Relaxed structures: Nb3WO6

In Nb3WO6, every O atom was replaced by S or Se. Each began in the structure of Nb3WO6, and the atoms and the lattice relaxed within its symmetry.

Nb3WO6 (R3), relaxed in PBEsol (Quantum ESPRESSO):
{"group": "R3", "cell": {"a": 4.833, "c": 16.492}, "sites": [["Nb", "3a", 0, 0, 0.3372], ["Nb", "3a", 0, 0, 0.6636], ["Nb", "3a", 0, 0, 0.8368], ["O", "9b", 0.0047, 0.6777, 0.2494], ["O", "9b", 0.0066, 0.3374, 0.7501], ["W", "3a", 0, 0, 0.1639]]}

Nb3WSe6 (R3), unstable to distortion according to a learned potential, relaxed in PBEsol (Quantum ESPRESSO) (doubtful: it relaxed to a cell whose proportions differ from the given one's by over 8%):
{"group": "R3", "cell": {"a": 5.989, "c": 19.07}, "sites": [["Nb", "3a", 0, 0, 0.1697], ["Nb", "3a", 0, 0, 0.3306], ["Nb", "3a", 0, 0, 0.6688], ["Se", "9b", 0.0123, 0.6758, 0.0846], ["Se", "9b", 0.0183, 0.3351, 0.5822], ["W", "3a", 0, 0, 0.8304]]}
